Lu3Ga2Al2N7 (R3m)

Lu3Ga2Al2N7 was built from Sc3In2Al2N7 (R3m; itself made from ScN by substitution) by replacing In by Ga, then replacing Sc by Lu.

Method
Structure relaxed by HSE06 in our DFT code. Also run on that structure: r2SCAN+SOC (our DFT code). Relaxed separately: r2SCAN (our DFT code).

Computing times, on virtual CPUs of a shared AMD EPYC server
Method | k-points | One run
HSE06 (our DFT code) | 11×11×11 | 1.8 min on 16 CPUs
r2SCAN (our DFT code) | 12×12×12 | 3.5 min on 2 CPUs
r2SCAN+SOC (our DFT code) | 12×12×12 | 2.5 min on 8 CPUs
DD-r2SCANH+SOC (our DFT code) | 7×7×7 | 5.6 min on 16 CPUs
One run is the wall time to compute the 14-atom cell from scratch, at fixed geometry with those k-points, plus any analysis of its bands, orbitals and charges, which differs between methods. One run of DD-r2SCANH+SOC (our DFT code) leaves out the run for its permittivity.

A machine-learned potential finds that this structure, once disturbed, distorts and gains at least 28 meV per atom.

Structure
The crystal is trigonal (R3m). Its primitive cell in extended XYZ format, in Å:
14
Lattice="1.5677 2.7154 0 -1.5677 2.7154 0 0 -1.8103 17.7218" pbc="T T T"
N 0 1.81 16.406
N 0 3.621 14.169
N 0 0 11.341
N 0 1.81 8.513
N 0 3.621 6.273
N 0 0 3.862
N 0 1.81 1.492
Al 0 0 15.279
Al 0 0 7.392
Lu 0 0 0.091
Lu 0 1.81 12.752
Lu 0 3.621 9.917
Ga 0 1.81 5.051
Ga 0 3.621 2.654

Properties
Band gap (eV): HSE06 gives 1.53, r2SCAN gives 0.85, r2SCAN+SOC gives 0.84
Formation energy (eV/atom): HSE06 gives −1.044, r2SCAN gives −1.192
Volume per atom (Å³): HSE06 gives 10.78, r2SCAN gives 10.76
Harmonic-mean electron mass (m_e): HSE06 gives 0.342, r2SCAN gives 0.326, r2SCAN+SOC gives 0.325

In HSE06 the gap is indirect. Local-orbital PBEsol in the program SIESTA disagrees on the band gap, giving 0.31 eV. PBEsol in our DFT code disagrees on the band gap, giving 0.36 eV.

Stability
At 0 K, the machine-learned potential PET-OMat-S finds it unstable, with imaginary vibration at the zone centre (down to 115i cm⁻¹).